Relaxed structures: OsCl2F6

In OsCl2F6, every Os atom was replaced by Fe or Ru. Each began in the structure of OsCl2F6, and the atoms and the lattice relaxed within its symmetry.

OsCl2F6 (R-3), spin-polarized, unstable to distortion according to a learned potential, relaxed in rev-vdW-DF2 (VASP):
{"group": "R-3", "cell": {"a": 7.533, "c": 9.547}, "sites": [["Cl", "6c", 0, 0, 0.3971], ["F", "18f", 0.0283, 0.2161, 0.1142], ["Os", "3a", 0, 0, 0]]}

OsCl2F6 (R-3), spin-polarized, unstable to distortion according to a learned potential, relaxed in LDA (SIESTA):
{"group": "R-3", "cell": {"a": 7.123, "c": 9.022}, "sites": [["Cl", "6c", 0, 0, 0.3901], ["F", "18f", 0.0288, 0.2242, 0.1191], ["Os", "3a", 0, 0, 0]]}

FeCl2F6 (R-3), spin-polarized, relaxed in rev-vdW-DF2 (VASP):
{"group": "R-3", "cell": {"a": 7.279, "c": 8.778}, "sites": [["Cl", "6c", 0, 0, 0.3904], ["F", "18f", 0.0467, 0.2174, 0.118], ["Fe", "3a", 0, 0, 0]]}

FeCl2F6 (R-3), spin-polarized, relaxed in LDA (SIESTA):
{"group": "R-3", "cell": {"a": 6.906, "c": 8.412}, "sites": [["Cl", "6c", 0, 0, 0.3844], ["F", "18f", 0.0433, 0.2232, 0.1213], ["Fe", "3a", 0, 0, 0]]}

RuCl2F6 (R-3), spin-polarized, unstable to distortion according to a learned potential, relaxed in rev-vdW-DF2 (VASP):
{"group": "R-3", "cell": {"a": 7.455, "c": 9.3}, "sites": [["Cl", "6c", 0, 0, 0.3954], ["F", "18f", 0.0347, 0.2187, 0.1166], ["Ru", "3a", 0, 0, 0]]}

RuCl2F6 (R-3), spin-polarized, unstable to distortion according to a learned potential, relaxed in LDA (SIESTA):
{"group": "R-3", "cell": {"a": 7.055, "c": 8.795}, "sites": [["Cl", "6c", 0, 0, 0.3884], ["F", "18f", 0.0345, 0.2276, 0.1223], ["Ru", "3a", 0, 0, 0]]}

FeCl2F6 (R-3), held on the lattice of OsCl2F6, spin-polarized, relaxed in r2SCAN+D3(BJ) (VASP) (doubtful):
{"group": "R-3", "cell": {"a": 7.469, "c": 9.402}, "sites": [["Cl", "6c", 0, 0, 0.3991], ["F", "18f", 0.0517, 0.2121, 0.1096], ["Fe", "3a", 0, 0, 0]]}

FeCl2F6 (R-3), held on the lattice of OsCl2F6, spin-polarized, relaxed in rev-vdW-DF2 (VASP):
{"group": "R-3", "cell": {"a": 7.532, "c": 9.547}, "sites": [["Cl", "6c", 0, 0, 0.3991], ["F", "18f", 0.0549, 0.2131, 0.1087], ["Fe", "3a", 0, 0, 0]]}

FeCl2F6 (R-3), held on the lattice of OsCl2F6, spin-polarized, relaxed in LDA (SIESTA):
{"group": "R-3", "cell": {"a": 7.122, "c": 9.02}, "sites": [["Cl", "6c", 0, 0, 0.3915], ["F", "18f", 0.0452, 0.2172, 0.1137], ["Fe", "3a", 0, 0, 0]]}
